Computed properties of SrCaAg2O4 (P-1)

SrCaAg2O4 was built from SrAgO2 (C2/m) by replacing 50% of the Sr by Ca in an ordered pattern.

VASP relaxed the cell in r2SCAN, with PBE PAW potentials (O, Ca_sv, Sr_sv, Ag), a 520 eV cutoff, Gaussian smearing of 0.02 eV. A copy was also relaxed with the hybrid HSE06 (VASP) and PBEsol (VASP).

Computing times, on virtual CPUs of a shared Intel Xeon server
Method | k-points | One run
r2SCAN (VASP) | 4×4×7 | not given
PBEsol (VASP) | 4×4×7 | not given
HLE17 (VASP) | 4×4×7 | not given
rSCAN (Quantum ESPRESSO) | 4×4×7 | 5.1 min on 12 CPUs
N12-SX (VASP) | 3×3×5 | not given
HSE06 (VASP) | 3×3×5 | not given
One run is the wall time to compute the 8-atom cell from scratch, at fixed geometry with those k-points, plus any analysis of its bands, orbitals and charges, which differs between methods. Semilocal runs correct the energies, forces and stresses of N12-SX (VASP) and HSE06 (VASP) for a coarse k-mesh, and a single run's time leaves them out.

The HSE06 k-mesh is coarse, which can put its gap about 0.1 eV off.

Band gap (eV): r2SCAN gives 0.43, HSE06 gives 1.53, PBEsol gives 0.30
Formation energy (eV/atom): r2SCAN gives −1.725, HSE06 gives −1.494, PBEsol gives −1.610
Volume per atom (Å³): r2SCAN gives 14.41, HSE06 gives 14.51, PBEsol gives 14.14
Bulk modulus (GPa): r2SCAN gives 98, PBEsol gives 97
Harmonic-mean electron mass (m_e): r2SCAN gives 0.349, HSE06 gives 0.471, PBEsol gives 0.305
Harmonic-mean hole mass (m_e): r2SCAN gives 0.75, HSE06 gives 0.78, PBEsol gives 0.68

In r2SCAN the gap is indirect; the valence edge is mainly Ag d and O p; the conduction edge is mainly Ag d and O p.

At 0 K, PBEsol finds no imaginary vibration at the zone centre. Its r2SCAN energy of mixing from SrAgO2 and CaAgO2 in the C2/m structure is +5 meV/atom.

The crystal is triclinic (P-1). Its primitive cell in extended XYZ format, in Å:
8
Lattice="3.5654 -4.7333 0.086 3.4717 4.6615 -0.1 -0.0514 -0.0702 3.4903" pbc="T T T"
O 3.581 -2.724 3.532
O 3.405 2.582 -0.056
O 1.738 0.007 1.116
O 5.248 -0.149 2.36
Ca 1.71 2.296 1.695
Sr 1.757 -2.402 1.788
Ag 0 0 0
Ag 3.519 -0.036 -0.007

Sr has 6 O at 2.50 to 2.57 Å; Ca has 6 O at 2.36 to 2.45 Å.